Relaxed structures: SnSi2Ge3

A uniaxial stress strained SnSi2Ge3 along [010]. Positive strain is tensile. Indices refer to the conventional cell of the ordered crystal (Imm2). On the cubic axes of the simpler crystal in which Si and Sn aren't told apart, [010] is of the type <110>. The atoms and the rest of the lattice relaxed, so that the only stress is the imposed one.

SnSi2Ge3 (Imm2), relaxed in PBEsol:
{"group": "Imm2", "cell": {"a": 4.044, "b": 12.119, "c": 5.726}, "sites": [["Ge", "2b", 0, 0.5, 0.7834], ["Ge", "4d", 0, 0.1781, 0.7336], ["Si", "4d", 0, 0.331, 0.9999], ["Sn", "2a", 0, 0, 0.9994]]}

SnSi2Ge3 (Imm2), -1% uniaxial strain along [010], relaxed in PBEsol:
{"group": "Imm2", "cell": {"a": 4.045, "b": 11.998, "c": 5.748}, "sites": [["Ge", "2b", 0, 0.5, 0.7828], ["Ge", "4d", 0, 0.1781, 0.7329], ["Si", "4d", 0, 0.3308, 0.0006], ["Sn", "2a", 0, 0, 0.0003]]}

SnSi2Ge3 (Imm2), -2% uniaxial strain along [010], relaxed in PBEsol:
{"group": "Imm2", "cell": {"a": 4.047, "b": 11.876, "c": 5.77}, "sites": [["Ge", "2b", 0, 0.5, 0.7822], ["Ge", "4d", 0, 0.1781, 0.7321], ["Si", "4d", 0, 0.3305, 0.0012], ["Sn", "2a", 0, 0, 0.0011]]}

SnSi2Ge3 (Imm2), -3% uniaxial strain along [010], relaxed in PBEsol:
{"group": "Imm2", "cell": {"a": 4.048, "b": 11.755, "c": 5.792}, "sites": [["Ge", "2b", 0, 0.5, 0.7816], ["Ge", "4d", 0, 0.1781, 0.7313], ["Si", "4d", 0, 0.3303, 0.0019], ["Sn", "2a", 0, 0, 0.002]]}

SnSi2Ge3 (Imm2), -3% uniaxial strain along [010], other dimensions held, relaxed in PBEsol:
{"group": "Imm2", "cell": {"a": 4.044, "b": 11.755, "c": 5.726}, "sites": [["Ge", "2b", 0, 0.5, 0.7818], ["Ge", "4d", 0, 0.1782, 0.7312], ["Si", "4d", 0, 0.3304, 0.0021], ["Sn", "2a", 0, 0, 0.0017]]}
